Relaxed structures: ZrSnS4

In a sheet of ZrSnS4, every S atom was replaced by Se or Te. Each began in the structure of ZrSnS4, and the atoms and the in-plane lattice relaxed within its symmetry.

A sheet of ZrSnSe4, held on the lattice of ZrSnS4, relaxed in PBE:
6
Lattice="3.6811 0 0 0 6.4822 0 0 0 15.9492" pbc="T T F"
Se 1.841 1.028 6.316
Se 0 4.337 6.325
Zr 0 0 7.975
Sn 1.841 3.241 7.975
Se 0 2.145 9.625
Se 1.841 5.455 9.634
